Computed properties of MnMoIr6 (P-3m1)

MnMoIr6 was derived from MoIr3 (P63/mmc) by making a 2 + 2 superlattice of Mo and Mn (0001) planes.

Method
We optimised the atoms and lattice with plane-wave r2SCAN in VASP, keeping the symmetry. For comparison we relaxed it with PBEsol (VASP) and the machine-learned potential PET-OMat-S.

Computing times, on virtual CPUs of a shared Intel Xeon server
Method | k-points | One run
r2SCAN (VASP) | 7×7×4 | not given
r2SCAN (GPAW) | 7×7×4 | 10 min on 8 CPUs
PBEsol (VASP) | 7×7×4 | not given
TM (VASP) | 7×7×4 | not given
PET-OMat-S | n/a | under 1 s on 1 CPU
PBEsol+DMFT (w2dynamics) | 8×8×4 | not given
One run is the wall time to compute the 16-atom cell from scratch, at fixed geometry with those k-points, plus any analysis of its bands, orbitals and charges, which differs between methods. DMFT's k-points and times are for primitive cells, which can have fewer atoms, and one run covers its bands and all the iterations of its loop.

r2SCAN tends to overstate a metal's moments. The formation energy's elemental references include antiferromagnetic fcc Mn. Bulk MnMoIr6 (2 + 2 superlattice) was computed with parallel spins. At its relaxed geometry under PBEsol, one antiparallel start ends about 90 meV per magnetic atom higher, and no other order was tried. That test may not hold for r2SCAN, which finds much larger moments.

Structure
data_MnMoIr6
_symmetry_space_group_name_H-M 'P-3m1'
_symmetry_Int_Tables_number 164
_cell_length_a 5.479
_cell_length_b 5.479
_cell_length_c 8.792
_cell_angle_alpha 90
_cell_angle_beta 90
_cell_angle_gamma 120
loop_
_atom_site_label
_atom_site_fract_x
_atom_site_fract_y
_atom_site_fract_z
Mn1 0.3333 0.6667 0.3771
Mo1 0.6667 0.3333 0.1265
Ir1 0.3327 0.1663 0.3735
Ir2 0.1664 0.3327 0.1233

Stability
At 0 K, PET-OMat-S finds no imaginary vibration in a supercell of 64 atoms.

Properties
Formation energy (eV/atom): r2SCAN gives −0.287, PBEsol gives −0.236, PET-OMat-S gives −0.259
Spin moment per atom (μB): r2SCAN gives 0.38, PBEsol gives 0.29
Volume per atom (Å³): r2SCAN gives 14.29, PBEsol gives 13.89, PET-OMat-S gives 14.32
Bulk modulus (GPa): PET-OMat-S gives 261

It has no band gap in r2SCAN, and the states at the Fermi level are mainly Ir d. Dynamical mean-field theory (PBEsol+DMFT in w2dynamics; U = 6 eV and J = 0.76 eV on Mn d; U = 3.2 eV and J = 0.53 eV on Mo d) describes the paramagnet at 600 K. Such results depend on U and J. The paramagnet is a bad metal, in which d electrons of Mn scatter too strongly to form quasiparticles, so it has no mass enhancement. It has unscreened d moments of up to 2.6 μB.